Monoclinic BiSbSiO5 from first principles

BiSbSiO5 was derived from Bi2SiO5 (Cmc21) by replacing 50% of the Bi by Sb in an ordered pattern.

How was it computed?
The geometry is from PBEsol (our DFT code, 420 eV cutoff) under symmetry constraints. Single-point runs followed with G0W0@PBEsol (VASP).

Computing times, on virtual CPUs of a shared AMD EPYC server
Method | k-points | One run
PBEsol (our DFT code) | 5×5×5 | 66 s on 1 CPU
r2SCAN (our DFT code) | 5×5×5 | 58 s on 1 CPU
HLE17 (VASP) | 5×5×5 | not given
CAM-B3LYP (VASP) | 3×3×3 | not given
HSE06 (our DFT code) | 3×3×3 | 78 s on 1 CPU
G0W0@PBEsol (VASP) | 2×2×2 | not given
evGW0@r2SCAN (VASP) | 2×2×2 | not given
One run is the wall time to compute the 16-atom cell from scratch, at fixed geometry with those k-points, plus any analysis of its bands, orbitals and charges, which differs between methods.

The G0W0@PBEsol gap is rough, as its basis and k-mesh aren't fully converged. Spin-orbit coupling is left out of the properties listed below, though the crystal holds Bi and Sb.

Where are the atoms?
The crystal is monoclinic (Cm). Its primitive cell in POSCAR format:
BiSbSiO5
1.0
7.5849 -2.6988 -0.0256
7.5849 2.6988 0.0256
0 0.0498 5.3307
O Si Bi Sb
10 2 2 2
Direct
0.463 0.537 0.286
0.5199 0.4801 0.7963
0.2556 0.9272 0.5805
0.7403 0.0771 0.091
0.0728 0.7444 0.5805
0.9229 0.2597 0.091
0.7237 0.7886 0.7683
0.2719 0.2178 0.2788
0.2114 0.2763 0.7683
0.7822 0.7281 0.2788
0.3193 0.6807 0.5566
0.678 0.322 0.0651
0.3852 0.9404 0.9871
0.0596 0.6148 0.9871
0.6298 0.0357 0.4843
0.9643 0.3702 0.4843

What does the calculation predict?
Method | Band gap (eV) | Formation energy (eV/atom) | Volume per atom (Å³) | Mean static permittivity
PBEsol | 2.55 | −1.885 | 13.64 | 38.3
G0W0@PBEsol | 3.75 | n/a | n/a | n/a

In PBEsol the gap is nearly direct; the valence edge is mainly O p and Sb s; the conduction edge is mainly Bi p, Sb p and O s. The self-consistent evGW0@r2SCAN in the program VASP gives a band gap of 4.03 eV. CAM-B3LYP typically makes a semiconductor's gap 2.5 eV too wide. The hybrid CAM-B3LYP in the program VASP disagrees on the band gap, giving 6.67 eV.

What is known of its stability?
At 0 K, PBEsol finds no imaginary vibration at the zone centre.